Relaxed structures: Cu2InGaSe4

In Cu2InGaSe4, every Se atom was replaced by S or Te. Each began in the structure of Cu2InGaSe4, and the atoms and the lattice relaxed within its symmetry.

Cu2InGaS4 (I-4), held on the lattice of Cu2InGaSe4, relaxed in PBEsol (Quantum ESPRESSO):
{"group": "I-4", "cell": {"a": 5.656, "c": 11.345}, "sites": [["Cu", "2a", 0, 0, 0], ["Cu", "2d", 0, 0.5, 0.75], ["Ga", "2b", 0, 0, 0.5], ["In", "2c", 0, 0.5, 0.25], ["S", "8g", 0.2352, 0.7374, 0.6191]]}
